Relaxed structures: Fe7Co

In Fe7Co, one Co atom in 4 was replaced by Mn, Ni or Pt. All runs used one cell of 32 atoms, in which the atoms and the lattice relaxed.

Mn substituting for Co in Fe7Co (Im-3m), 1 in 4, spin-polarized, relaxed in PBE (Quantum ESPRESSO):
{"group": "Fm-3m", "cell": {"a": 11.366}, "sites": [["Co", "4b", 0, 0, 0.5], ["Co", "8c", 0.25, 0.25, 0.25], ["Fe", "24d", 0, 0.25, 0.25], ["Fe", "24e", 0, 0, 0.2497], ["Fe", "32f", 0.1246, 0.1246, 0.1246], ["Fe", "32f", 0.1249, 0.1249, 0.3751], ["Mn", "4a", 0, 0, 0]]}

Ni substituting for Co in Fe7Co (Im-3m), 1 in 4, spin-polarized, relaxed in PBE (Quantum ESPRESSO):
{"group": "Fm-3m", "cell": {"a": 11.394}, "sites": [["Co", "4b", 0, 0, 0.5], ["Co", "8c", 0.25, 0.25, 0.25], ["Fe", "24d", 0, 0.25, 0.25], ["Fe", "24e", 0, 0, 0.2495], ["Fe", "32f", 0.1248, 0.1248, 0.3752], ["Fe", "32f", 0.1258, 0.1258, 0.1258], ["Ni", "4a", 0, 0, 0]]}

Pt substituting for Co in Fe7Co (Im-3m), 1 in 4, spin-polarized, relaxed in PBE (Quantum ESPRESSO):
{"group": "Fm-3m", "cell": {"a": 11.459}, "sites": [["Co", "4b", 0, 0, 0.5], ["Co", "8c", 0.25, 0.25, 0.25], ["Fe", "24d", 0, 0.25, 0.25], ["Fe", "24e", 0, 0, 0.2503], ["Fe", "32f", 0.1245, 0.1245, 0.3755], ["Fe", "32f", 0.1284, 0.1284, 0.1284], ["Pt", "4a", 0, 0, 0]]}
